Relaxed structures: SnSi7C8

One point defect at a time was put into SnSi7C8: C vacancy (site 8 of 8); Si vacancy (site 5 of 7). The perfect cell has 32 atoms. Its lattice was held, and the atoms relaxed.

A neutral C vacancy (site 8 of 8) in SnSi7C8 (Cm), 32-atom cell, relaxed in r2SCAN (VASP):
31
Lattice="0 6.2721 0 1.3895 -3.136 -5.2604 -10.6396 -1.568 -0.0036" pbc="T T T"
Si -3.421 -3.119 -4.68
Si -3.402 -0.016 -4.684
Si -6.09 -1.534 -4.379
Si -6.081 1.534 -4.382
Sn -8.809 -3.138 -4.281
C -1.552 -0.037 -4.258
C -1.564 3.176 -4.258
C -4.253 -1.555 -3.954
C -4.23 1.557 -3.966
Sn -9.212 0 -3.818
C -6.787 -3.139 -3.652
C -6.914 0.002 -3.618
Si -1.252 1.57 -3.293
Si -1.202 -1.567 -3.167
C 0.605 4.703 -2.585
Si -4.129 -1.563 -2.052
Si -4.112 1.563 -2.063
Si -6.767 3.133 -1.756
Si -6.817 0.001 -1.748
C -2.245 1.566 -1.645
C -2.298 4.707 -1.61
Si -9.501 -1.732 -1.495
Si -9.502 1.733 -1.493
C -4.964 0.003 -1.313
C -4.934 3.132 -1.321
C -7.649 -1.605 -1.029
C -7.653 1.603 -1.028
Si -1.896 0.005 -0.611
Si -1.895 3.132 -0.613
C -0.101 -0.059 -0.174
C -0.101 3.194 -0.173

A neutral C vacancy (site 8 of 8) in SnSi7C8 (Cm), 32-atom cell, relaxed in PBEsol (GPAW):
31
Lattice="0 6.2824 0 1.3919 -3.1412 -5.2658 -10.6523 -1.5706 -0.0022" pbc="T T T"
Si -3.424 -3.126 -4.681
Si -3.405 -0.014 -4.686
Si -6.099 -1.537 -4.388
Si -6.09 1.536 -4.392
Sn -8.82 -3.143 -4.283
C -1.548 -0.034 -4.253
C -1.56 3.177 -4.254
C -4.257 -1.558 -3.957
C -4.236 1.56 -3.968
Sn -9.198 0 -3.845
C -6.798 -3.144 -3.659
C -6.929 0.002 -3.628
Si -1.242 1.573 -3.277
Si -1.202 -1.57 -3.166
C 0.608 4.711 -2.59
Si -4.138 -1.566 -2.053
Si -4.12 1.566 -2.062
Si -6.778 3.139 -1.759
Si -6.827 0.001 -1.75
C -2.249 1.569 -1.638
C -2.301 4.715 -1.607
Si -9.514 -1.723 -1.504
Si -9.515 1.724 -1.503
C -4.971 0.003 -1.313
C -4.94 3.137 -1.321
C -7.661 -1.605 -1.035
C -7.665 1.603 -1.034
Si -1.903 0.004 -0.605
Si -1.902 3.138 -0.607
C -0.1 -0.059 -0.17
C -0.099 3.198 -0.17

A neutral Si vacancy (site 5 of 7) in SnSi7C8 (Cm), 32-atom cell, relaxed in r2SCAN (VASP):
31
Lattice="0 6.2721 0 1.3895 -3.136 -5.2604 -10.6396 -1.568 -0.0036" pbc="T T T"
Si -3.298 -0.001 -4.676
Si -6.081 -1.542 -4.437
Si -6.08 1.541 -4.438
Sn -8.84 -3.142 -4.226
Sn -8.929 0.007 -4.243
C -1.505 0 -4.16
C -1.41 3.137 -4.121
C -4.333 -1.276 -3.828
C -4.334 1.275 -3.829
C -6.758 -3.136 -3.677
C -6.902 0 -3.705
Si -1.211 -1.584 -3.117
Si -1.224 1.586 -3.111
C 0.583 1.564 -2.495
C 0.608 4.708 -2.506
Si -4.086 -1.586 -2.001
Si -4.095 1.585 -2.003
Si -6.844 -0.002 -1.809
Si -6.792 3.137 -1.779
Si -9.6 -1.569 -1.59
C -4.978 -0.002 -1.582
Si -9.599 1.569 -1.594
C -2.312 1.572 -1.545
C -2.294 4.701 -1.542
C -4.955 3.136 -1.3
C -7.683 -1.572 -1.091
C -7.684 1.572 -1.093
Si -1.961 0.008 -0.521
Si -1.91 3.129 -0.539
C -0.13 0.015 -0.207
C -0.113 3.122 -0.197

A neutral Si vacancy (site 5 of 7) in SnSi7C8 (Cm), 32-atom cell, relaxed in PBEsol (GPAW):
31
Lattice="0 6.2824 0 1.3919 -3.1412 -5.2658 -10.6523 -1.5706 -0.0022" pbc="T T T"
Si -3.299 -0.001 -4.683
Si -6.088 -1.544 -4.444
Si -6.087 1.544 -4.444
Sn -8.846 -3.147 -4.228
Sn -8.939 0.007 -4.245
C -1.501 0 -4.161
C -1.418 3.142 -4.124
C -4.335 -1.283 -3.835
C -4.336 1.282 -3.837
C -6.771 -3.142 -3.682
C -6.914 0 -3.709
Si -1.212 -1.584 -3.117
Si -1.227 1.586 -3.112
C 0.584 1.568 -2.5
C 0.61 4.715 -2.513
Si -4.093 -1.59 -2.003
Si -4.104 1.588 -2.005
Si -6.852 -0.002 -1.808
Si -6.804 3.142 -1.78
Si -9.605 -1.571 -1.591
C -4.984 -0.003 -1.572
Si -9.602 1.572 -1.596
C -2.313 1.575 -1.545
C -2.294 4.708 -1.541
C -4.964 3.142 -1.303
C -7.696 -1.575 -1.093
C -7.695 1.575 -1.096
Si -1.967 0.008 -0.523
Si -1.911 3.134 -0.538
C -0.13 0.016 -0.201
C -0.107 3.126 -0.191
